Relaxed structures: Mg5CdZn4Sn2

Biaxial strain was applied to Mg5CdZn4Sn2 in the (001) plane. Positive strain is tensile. The atoms and the rest of the lattice relaxed, so that the only stress is the imposed one.

Mg5CdZn4Sn2 (I4/mmm), relaxed in r2SCAN:
{"group": "I4/mmm", "cell": {"a": 4.424, "c": 23.975}, "sites": [["Cd", "2a", 0, 0, 0], ["Mg", "2b", 0, 0, 0.5], ["Mg", "4e", 0, 0, 0.1528], ["Mg", "4e", 0, 0, 0.3485], ["Sn", "4d", 0, 0.5, 0.25], ["Zn", "8g", 0, 0.5, 0.0773]]}

Mg5CdZn4Sn2 (I4/mmm), relaxed in PBEsol:
{"group": "I4/mmm", "cell": {"a": 4.403, "c": 23.951}, "sites": [["Cd", "2a", 0, 0, 0], ["Mg", "2b", 0, 0, 0.5], ["Mg", "4e", 0, 0, 0.1528], ["Mg", "4e", 0, 0, 0.3482], ["Sn", "4d", 0, 0.5, 0.25], ["Zn", "8g", 0, 0.5, 0.0771]]}

Mg5CdZn4Sn2 (I4/mmm), relaxed in r2SCAN+D3(BJ):
{"group": "I4/mmm", "cell": {"a": 4.393, "c": 23.693}, "sites": [["Cd", "2a", 0, 0, 0], ["Mg", "2b", 0, 0, 0.5], ["Mg", "4e", 0, 0, 0.1525], ["Mg", "4e", 0, 0, 0.3486], ["Sn", "4d", 0, 0.5, 0.25], ["Zn", "8g", 0, 0.5, 0.0772]]}

Mg5CdZn4Sn2 (I4/mmm), relaxed in HSE06:
{"group": "I4/mmm", "cell": {"a": 4.432, "c": 24.573}, "sites": [["Cd", "2a", 0, 0, 0], ["Mg", "2b", 0, 0, 0.5], ["Mg", "4e", 0, 0, 0.1549], ["Mg", "4e", 0, 0, 0.3461], ["Sn", "4d", 0, 0.5, 0.25], ["Zn", "8g", 0, 0.5, 0.0781]]}

Mg5CdZn4Sn2 (I4/mmm), +0.8% biaxial strain in the (001) plane, relaxed in r2SCAN:
{"group": "I4/mmm", "cell": {"a": 4.461, "c": 23.658}, "sites": [["Cd", "2a", 0, 0, 0], ["Mg", "2b", 0, 0, 0.5], ["Mg", "4e", 0, 0, 0.1517], ["Mg", "4e", 0, 0, 0.3495], ["Sn", "4d", 0, 0.5, 0.25], ["Zn", "8g", 0, 0.5, 0.0769]]}

Mg5CdZn4Sn2 (I4/mmm), +0.8% biaxial strain in the (001) plane, relaxed in PBEsol:
{"group": "I4/mmm", "cell": {"a": 4.439, "c": 23.666}, "sites": [["Cd", "2a", 0, 0, 0], ["Mg", "2b", 0, 0, 0.5], ["Mg", "4e", 0, 0, 0.1519], ["Mg", "4e", 0, 0, 0.349], ["Sn", "4d", 0, 0.5, 0.25], ["Zn", "8g", 0, 0.5, 0.0768]]}

Mg5CdZn4Sn2 (I4/mmm), +0.8% biaxial strain in the (001) plane, relaxed in r2SCAN+D3(BJ):
{"group": "I4/mmm", "cell": {"a": 4.428, "c": 23.416}, "sites": [["Cd", "2a", 0, 0, 0], ["Mg", "2b", 0, 0, 0.5], ["Mg", "4e", 0, 0, 0.1515], ["Mg", "4e", 0, 0, 0.3494], ["Sn", "4d", 0, 0.5, 0.25], ["Zn", "8g", 0, 0.5, 0.0768]]}

Mg5CdZn4Sn2 (I4/mmm), +0.8% biaxial strain in the (001) plane, relaxed in HSE06:
{"group": "I4/mmm", "cell": {"a": 4.474, "c": 24.333}, "sites": [["Cd", "2a", 0, 0, 0], ["Mg", "2b", 0, 0, 0.5], ["Mg", "4e", 0, 0, 0.1543], ["Mg", "4e", 0, 0, 0.3469], ["Sn", "4d", 0, 0.5, 0.25], ["Zn", "8g", 0, 0.5, 0.078]]}

Mg5CdZn4Sn2 (I4/mmm), +1.6% biaxial strain in the (001) plane, relaxed in r2SCAN:
{"group": "I4/mmm", "cell": {"a": 4.496, "c": 23.541}, "sites": [["Cd", "2a", 0, 0, 0], ["Mg", "2b", 0, 0, 0.5], ["Mg", "4e", 0, 0, 0.1511], ["Mg", "4e", 0, 0, 0.35], ["Sn", "4d", 0, 0.5, 0.25], ["Zn", "8g", 0, 0.5, 0.0766]]}

Mg5CdZn4Sn2 (I4/mmm), +1.6% biaxial strain in the (001) plane, relaxed in PBEsol:
{"group": "I4/mmm", "cell": {"a": 4.474, "c": 23.502}, "sites": [["Cd", "2a", 0, 0, 0], ["Mg", "2b", 0, 0, 0.5], ["Mg", "4e", 0, 0, 0.1512], ["Mg", "4e", 0, 0, 0.3496], ["Sn", "4d", 0, 0.5, 0.25], ["Zn", "8g", 0, 0.5, 0.0764]]}

Mg5CdZn4Sn2 (I4/mmm), +1.6% biaxial strain in the (001) plane, relaxed in r2SCAN+D3(BJ):
{"group": "I4/mmm", "cell": {"a": 4.463, "c": 23.305}, "sites": [["Cd", "2a", 0, 0, 0], ["Mg", "2b", 0, 0, 0.5], ["Mg", "4e", 0, 0, 0.151], ["Mg", "4e", 0, 0, 0.3499], ["Sn", "4d", 0, 0.5, 0.25], ["Zn", "8g", 0, 0.5, 0.0765]]}

Mg5CdZn4Sn2 (I4/mmm), +1.6% biaxial strain in the (001) plane, relaxed in HSE06:
{"group": "I4/mmm", "cell": {"a": 4.51, "c": 24.051}, "sites": [["Cd", "2a", 0, 0, 0], ["Mg", "2b", 0, 0, 0.5], ["Mg", "4e", 0, 0, 0.1534], ["Mg", "4e", 0, 0, 0.3478], ["Sn", "4d", 0, 0.5, 0.25], ["Zn", "8g", 0, 0.5, 0.0776]]}

Mg5CdZn4Sn2 (I4/mmm), +2.4% biaxial strain in the (001) plane, relaxed in r2SCAN:
{"group": "I4/mmm", "cell": {"a": 4.532, "c": 23.362}, "sites": [["Cd", "2a", 0, 0, 0], ["Mg", "2b", 0, 0, 0.5], ["Mg", "4e", 0, 0, 0.1503], ["Mg", "4e", 0, 0, 0.3506], ["Sn", "4d", 0, 0.5, 0.25], ["Zn", "8g", 0, 0.5, 0.0762]]}

Mg5CdZn4Sn2 (I4/mmm), +2.4% biaxial strain in the (001) plane, relaxed in PBEsol:
{"group": "I4/mmm", "cell": {"a": 4.51, "c": 23.337}, "sites": [["Cd", "2a", 0, 0, 0], ["Mg", "2b", 0, 0, 0.5], ["Mg", "4e", 0, 0, 0.1505], ["Mg", "4e", 0, 0, 0.3501], ["Sn", "4d", 0, 0.5, 0.25], ["Zn", "8g", 0, 0.5, 0.076]]}

Mg5CdZn4Sn2 (I4/mmm), +2.4% biaxial strain in the (001) plane, relaxed in r2SCAN+D3(BJ):
{"group": "I4/mmm", "cell": {"a": 4.498, "c": 23.131}, "sites": [["Cd", "2a", 0, 0, 0], ["Mg", "2b", 0, 0, 0.5], ["Mg", "4e", 0, 0, 0.1503], ["Mg", "4e", 0, 0, 0.3505], ["Sn", "4d", 0, 0.5, 0.25], ["Zn", "8g", 0, 0.5, 0.0762]]}

Mg5CdZn4Sn2 (I4/mmm), +2.4% biaxial strain in the (001) plane, relaxed in HSE06:
{"group": "I4/mmm", "cell": {"a": 4.545, "c": 23.878}, "sites": [["Cd", "2a", 0, 0, 0], ["Mg", "2b", 0, 0, 0.5], ["Mg", "4e", 0, 0, 0.1527], ["Mg", "4e", 0, 0, 0.3483], ["Sn", "4d", 0, 0.5, 0.25], ["Zn", "8g", 0, 0.5, 0.0773]]}

Mg5CdZn4Sn2 (I4/mmm), +2.4% biaxial strain in the (001) plane, other dimensions held, relaxed in r2SCAN:
{"group": "I4/mmm", "cell": {"a": 4.532, "c": 23.957}, "sites": [["Cd", "2a", 0, 0, 0], ["Mg", "2b", 0, 0, 0.5], ["Mg", "4e", 0, 0, 0.1514], ["Mg", "4e", 0, 0, 0.35], ["Sn", "4d", 0, 0.5, 0.25], ["Zn", "8g", 0, 0.5, 0.0767]]}

Mg5CdZn4Sn2 (I4/mmm), +2.4% biaxial strain in the (001) plane, other dimensions held, relaxed in PBEsol:
{"group": "I4/mmm", "cell": {"a": 4.51, "c": 23.94}, "sites": [["Cd", "2a", 0, 0, 0], ["Mg", "2b", 0, 0, 0.5], ["Mg", "4e", 0, 0, 0.1515], ["Mg", "4e", 0, 0, 0.3495], ["Sn", "4d", 0, 0.5, 0.25], ["Zn", "8g", 0, 0.5, 0.0765]]}

Mg5CdZn4Sn2 (I4/mmm), +2.4% biaxial strain in the (001) plane, other dimensions held, relaxed in r2SCAN+D3(BJ):
{"group": "I4/mmm", "cell": {"a": 4.498, "c": 23.694}, "sites": [["Cd", "2a", 0, 0, 0], ["Mg", "2b", 0, 0, 0.5], ["Mg", "4e", 0, 0, 0.1512], ["Mg", "4e", 0, 0, 0.35], ["Sn", "4d", 0, 0.5, 0.25], ["Zn", "8g", 0, 0.5, 0.0766]]}

Mg5CdZn4Sn2 (I4/mmm), +2.4% biaxial strain in the (001) plane, other dimensions held, relaxed in HSE06:
{"group": "I4/mmm", "cell": {"a": 4.545, "c": 24.501}, "sites": [["Cd", "2a", 0, 0, 0], ["Mg", "2b", 0, 0, 0.5], ["Mg", "4e", 0, 0, 0.1539], ["Mg", "4e", 0, 0, 0.3475], ["Sn", "4d", 0, 0.5, 0.25], ["Zn", "8g", 0, 0.5, 0.0778]]}
